Crystal record: Pb2PtMoCl12 (C2/m)

Pb2PtMoCl12 was derived from Pb2PtMoF12 (C2/m; itself made from PbPtF6 by substitution) by replacing F by Cl.

VASP relaxed the cell in PBE, with PBE PAW potentials (Cl, Mo_sv, Pt, Pb_d), a 520 eV cutoff, Gaussian smearing of 0.1 eV.

Computing times, on virtual CPUs of a shared server
Method | k-points | One run
PBE (VASP) | 5×5×3 | 6 min on 16 CPUs
One run is the wall time to compute the 16-atom cell from scratch, at fixed geometry with those k-points, plus any analysis of its bands, orbitals and charges, which differs between methods.

An atom moved by 2.1 Å as the cell relaxed, so its bonds may not be those that it was built with. The cell's proportions changed by 40% as it relaxed. A machine-learned potential finds that this structure, once disturbed, distorts and gains at least 9 meV per atom. The density of states is a broadened average over interpolated bands, and can be 20% or more from the value at the Fermi level itself. The orbitals' densities at the program's own Fermi level add up to more than the PBE density of states. Two such values in three are over 10% too low, and some by half. PBE often misses the gap of magnetic compounds like this one. The spins were started parallel, and another order may lie lower.

Property | PBE
Formation energy (eV/atom) | −0.869
Spin moment per atom (μB) | 0.12
Volume per atom (Å³) | 31.72
Density of states within 0.4 eV of E_F (states/eV per atom) | 0.23

It has no band gap in PBE, and the states at the Fermi level are mainly Mo d and Cl p. Local-orbital PBE in the program SIESTA disagrees on the volume per atom, giving 27.87 Å³.

Monoclinic, C2/m (No. 12), with a = 7.860 Å, b = 10.562 Å, c = 12.271 Å, β = 94.9°
Cl 4i (0.282, 0, 0.4448), 8j (0.155, 0.3460, 0.1041), 8j (0.087, 0.1587, 0.6343), 4i (0.303, 0, 0.1335)
Mo 2c (0, 0, 1/2)
Pt 2b (0, 1/2, 0)
Pb 4i (0.616, 0, 0.2894)